Relaxed structures: InGaN2

In InGaN2, every In atom was replaced by Al or Sc. Each began in the structure of InGaN2, and the atoms and the lattice relaxed within its symmetry.

ScGaN2 (P-4m2), held on the lattice of InGaN2, relaxed in PBEsol (Quantum ESPRESSO):
{"group": "P-4m2", "cell": {"a": 3.335, "c": 4.777}, "sites": [["Ga", "1c", 0.5, 0.5, 0.5], ["N", "2g", 0, 0.5, 0.2646], ["Sc", "1a", 0, 0, 0]]}
